Monoclinic Li4BaEu2Pb8 from first principles

The starting structure is that of Li4Ba3Sn8 (C2/m), with the Ba on one of its sites replaced by Eu, and Sn replaced by Pb.

VASP relaxed the atoms and the lattice in PBE+U, with PBE PAW potentials (Li_sv, Ba_sv_GW, Eu, Pb_d), a 520 eV cutoff, Gaussian smearing of 0.1 eV, U = 6 eV on Eu f and 4×4×4 k-points along the computed cell's own vectors. The spins are collinear and spin–orbit coupling is left out, so no moment has an orbital part. An atom's moment is the part within a sphere round it, so the atoms' moments needn't add up to the cell's. In a test, a search of spin orders like the one below ended with antiparallel spins for three in four known antiferromagnets, and with parallel ones for seven in eight ferromagnets.

Computing times, on virtual CPUs of a shared server
Method | k-points | Work | Runs | Total CPU time
PBE+U (VASP) | 4×4×4 | 1 cell of 15 atoms, relaxed | 14 | 28 h
A total includes any relaxation, mostly from another method's geometry, and further runs for band edges, spin states, other properties or references, whose cells and meshes can differ.

The PBE+U formation energy is against the pure elements, each relaxed by the same method, and has no fitted corrections. In a test on known compounds, such values lay typically 0.05 eV per atom from measured enthalpies, and over 0.18 in one case of ten. It doesn't show whether the crystal is stable against other compounds.

The crystal is monoclinic (C2/m). Its 15-atom cell in POSCAR format:
Li4BaEu2Pb8
1.0
9.3726 -3.5302 -0.0954
9.3726 3.5302 -0.0954
-1.0697 0 6.7195
Li Ba Eu Pb
4 1 2 8
Direct
0.7847 0.7847 0.8511
0.2153 0.2153 0.1489
0.8031 0.1969 0.5
0.1969 0.8031 0.5
0 0 0
0.3202 0.3202 0.6477
0.6798 0.6798 0.3523
0.4199 0.8886 0.8346
0.5801 0.1114 0.1654
0.8886 0.4199 0.8346
0.1326 0.1326 0.4524
0.8674 0.8674 0.5476
0.4911 0.4911 0.2242
0.5089 0.5089 0.7758
0.1114 0.5801 0.1654

Spin moments in μB, in the same order of atoms:
PBE+U: 0.00 0.00 0.00 0.00 0.00 6.76 6.76 −0.01 −0.01 −0.01 −0.01 −0.01 −0.01 −0.01 −0.01

Net spin moment of the 15-atom cell: PBE+U gives 14.15 μB
Formation energy: PBE+U gives −0.358 eV/atom
Volume: PBE+U gives 29.60 Å³ per atom

In PBE+U the state given has parallel spins, and no gap or one of under 0.1 eV. Its spins started with sizes of 7 μB on Eu. The crystal was first relaxed from a start with parallel spins, and one other pattern of signs was then tried at that geometry. The first state is the one given. The other had antiparallel spins that cancel, and lay within 1 meV per atom of Eu of it, above or below. So small a difference leaves the true order open. The relaxation kept the symmetry of the atoms and their starting spins. Any distortions of under 0.02 Å were then averaged out.